Relaxed structures: MgCuO2

A uniaxial stress strained MgCuO2 along [010]. Positive strain is tensile. Indices refer to the conventional cell of the ordered crystal (Cmme). The atoms and the rest of the lattice relaxed, so that the only stress is the imposed one.

MgCuO2 (Cmme), relaxed in r2SCAN+D3(BJ):
{"group": "Cmme", "cell": {"a": 5.985, "b": 8.206, "c": 3.002}, "sites": [["Cu", "4e", 0.25, 0.25, 0], ["Mg", "4d", 0, 0, 0.5], ["O", "4a", 0.25, 0, 0], ["O", "4g", 0, 0.25, 0.5853]]}

MgCuO2 (Cmme), relaxed in HSE06:
{"group": "Cmme", "cell": {"a": 6.091, "b": 8.129, "c": 3.062}, "sites": [["Cu", "4e", 0.25, 0.25, 0], ["Mg", "4d", 0, 0, 0.5], ["O", "4a", 0.25, 0, 0], ["O", "4g", 0, 0.25, 0.6177]]}

MgCuO2 (Cmme), -3% uniaxial strain along [010], relaxed in r2SCAN:
{"group": "Cmme", "cell": {"a": 6.106, "b": 7.977, "c": 3.061}, "sites": [["Cu", "4e", 0.25, 0.25, 0], ["Mg", "4d", 0, 0, 0.5], ["O", "4a", 0.25, 0, 0], ["O", "4g", 0, 0.25, 0.6053]]}

MgCuO2 (Cmme), -3% uniaxial strain along [010], relaxed in PBEsol:
{"group": "Cmme", "cell": {"a": 6.112, "b": 7.97, "c": 3.064}, "sites": [["Cu", "4e", 0.25, 0.25, 0], ["Mg", "4d", 0, 0, 0.5], ["O", "4a", 0.25, 0, 0], ["O", "4g", 0, 0.25, 0.6123]]}

MgCuO2 (Cmme), -3% uniaxial strain along [010], relaxed in r2SCAN+D3(BJ):
{"group": "Cmme", "cell": {"a": 6.062, "b": 7.96, "c": 3.038}, "sites": [["Cu", "4e", 0.25, 0.25, 0], ["Mg", "4d", 0, 0, 0.5], ["O", "4a", 0.25, 0, 0], ["O", "4g", 0, 0.25, 0.5983]]}

MgCuO2 (Cmme), -3% uniaxial strain along [010], relaxed in HSE06:
{"group": "Cmme", "cell": {"a": 6.163, "b": 7.886, "c": 3.094}, "sites": [["Cu", "4e", 0.25, 0.25, 0], ["Mg", "4d", 0, 0, 0.5], ["O", "4a", 0.25, 0, 0], ["O", "4g", 0, 0.25, 0.6221]]}

MgCuO2 (Cmme), -1.5% uniaxial strain along [010], relaxed in r2SCAN:
{"group": "Cmme", "cell": {"a": 6.064, "b": 8.1, "c": 3.042}, "sites": [["Cu", "4e", 0.25, 0.25, 0], ["Mg", "4d", 0, 0, 0.5], ["O", "4a", 0.25, 0, 0], ["O", "4g", 0, 0.25, 0.599]]}

MgCuO2 (Cmme), -1.5% uniaxial strain along [010], relaxed in PBEsol:
{"group": "Cmme", "cell": {"a": 6.068, "b": 8.093, "c": 3.044}, "sites": [["Cu", "4e", 0.25, 0.25, 0], ["Mg", "4d", 0, 0, 0.5], ["O", "4a", 0.25, 0, 0], ["O", "4g", 0, 0.25, 0.605]]}

MgCuO2 (Cmme), -1.5% uniaxial strain along [010], relaxed in r2SCAN+D3(BJ):
{"group": "Cmme", "cell": {"a": 6.022, "b": 8.083, "c": 3.019}, "sites": [["Cu", "4e", 0.25, 0.25, 0], ["Mg", "4d", 0, 0, 0.5], ["O", "4a", 0.25, 0, 0], ["O", "4g", 0, 0.25, 0.5918]]}

MgCuO2 (Cmme), -1.5% uniaxial strain along [010], relaxed in HSE06:
{"group": "Cmme", "cell": {"a": 6.125, "b": 8.008, "c": 3.078}, "sites": [["Cu", "4e", 0.25, 0.25, 0], ["Mg", "4d", 0, 0, 0.5], ["O", "4a", 0.25, 0, 0], ["O", "4g", 0, 0.25, 0.6198]]}

MgCuO2 (Cmme), +1.5% uniaxial strain along [010], relaxed in r2SCAN (doubtful: two programs disagree under PBEsol):
{"group": "Cmme", "cell": {"a": 5.989, "b": 8.347, "c": 3.006}, "sites": [["Cu", "4e", 0.25, 0.25, 0], ["Mg", "4d", 0, 0, 0.5], ["O", "4a", 0.25, 0, 0], ["O", "4g", 0, 0.25, 0.5862]]}

MgCuO2 (Cmme), +1.5% uniaxial strain along [010], relaxed in PBEsol (doubtful: two programs disagree under PBEsol):
{"group": "Cmme", "cell": {"a": 5.991, "b": 8.34, "c": 3.007}, "sites": [["Cu", "4e", 0.25, 0.25, 0], ["Mg", "4d", 0, 0, 0.5], ["O", "4a", 0.25, 0, 0], ["O", "4g", 0, 0.25, 0.5911]]}

MgCuO2 (Cmme), +1.5% uniaxial strain along [010], relaxed in r2SCAN+D3(BJ):
{"group": "Cmme", "cell": {"a": 5.95, "b": 8.329, "c": 2.984}, "sites": [["Cu", "4e", 0.25, 0.25, 0], ["Mg", "4d", 0, 0, 0.5], ["O", "4a", 0.25, 0, 0], ["O", "4g", 0, 0.25, 0.5786]]}

MgCuO2 (Cmme), +1.5% uniaxial strain along [010], relaxed in HSE06:
{"group": "Cmme", "cell": {"a": 6.057, "b": 8.252, "c": 3.046}, "sites": [["Cu", "4e", 0.25, 0.25, 0], ["Mg", "4d", 0, 0, 0.5], ["O", "4a", 0.25, 0, 0], ["O", "4g", 0, 0.25, 0.6155]]}

MgCuO2 (Cmme), +3% uniaxial strain along [010], relaxed in r2SCAN (doubtful: two programs disagree under PBEsol):
{"group": "Cmme", "cell": {"a": 5.956, "b": 8.47, "c": 2.989}, "sites": [["Cu", "4e", 0.25, 0.25, 0], ["Mg", "4d", 0, 0, 0.5], ["O", "4a", 0.25, 0, 0], ["O", "4g", 0, 0.25, 0.5797]]}

MgCuO2 (Cmme), +3% uniaxial strain along [010], relaxed in PBEsol (doubtful: two programs disagree under PBEsol):
{"group": "Cmme", "cell": {"a": 5.956, "b": 8.463, "c": 2.99}, "sites": [["Cu", "4e", 0.25, 0.25, 0], ["Mg", "4d", 0, 0, 0.5], ["O", "4a", 0.25, 0, 0], ["O", "4g", 0, 0.25, 0.5835]]}

MgCuO2 (Cmme), +3% uniaxial strain along [010], relaxed in r2SCAN+D3(BJ):
{"group": "Cmme", "cell": {"a": 5.919, "b": 8.452, "c": 2.968}, "sites": [["Cu", "4e", 0.25, 0.25, 0], ["Mg", "4d", 0, 0, 0.5], ["O", "4a", 0.25, 0, 0], ["O", "4g", 0, 0.25, 0.5723]]}

MgCuO2 (Cmme), +3% uniaxial strain along [010], relaxed in HSE06:
{"group": "Cmme", "cell": {"a": 6.026, "b": 8.374, "c": 3.03}, "sites": [["Cu", "4e", 0.25, 0.25, 0], ["Mg", "4d", 0, 0, 0.5], ["O", "4a", 0.25, 0, 0], ["O", "4g", 0, 0.25, 0.6127]]}

MgCuO2 (Cmme), +3% uniaxial strain along [010], other dimensions held, relaxed in r2SCAN:
{"group": "Cmme", "cell": {"a": 6.026, "b": 8.47, "c": 3.024}, "sites": [["Cu", "4e", 0.25, 0.25, 0], ["Mg", "4d", 0, 0, 0.5], ["O", "4a", 0.25, 0, 0], ["O", "4g", 0, 0.25, 0.593]]}

MgCuO2 (Cmme), +3% uniaxial strain along [010], other dimensions held, relaxed in PBEsol:
{"group": "Cmme", "cell": {"a": 6.028, "b": 8.463, "c": 3.025}, "sites": [["Cu", "4e", 0.25, 0.25, 0], ["Mg", "4d", 0, 0, 0.5], ["O", "4a", 0.25, 0, 0], ["O", "4g", 0, 0.25, 0.5982]]}

MgCuO2 (Cmme), +3% uniaxial strain along [010], other dimensions held, relaxed in r2SCAN+D3(BJ):
{"group": "Cmme", "cell": {"a": 5.985, "b": 8.452, "c": 3.002}, "sites": [["Cu", "4e", 0.25, 0.25, 0], ["Mg", "4d", 0, 0, 0.5], ["O", "4a", 0.25, 0, 0], ["O", "4g", 0, 0.25, 0.585]]}

MgCuO2 (Cmme), +3% uniaxial strain along [010], other dimensions held, relaxed in HSE06:
{"group": "Cmme", "cell": {"a": 6.091, "b": 8.374, "c": 3.062}, "sites": [["Cu", "4e", 0.25, 0.25, 0], ["Mg", "4d", 0, 0, 0.5], ["O", "4a", 0.25, 0, 0], ["O", "4g", 0, 0.25, 0.6209]]}
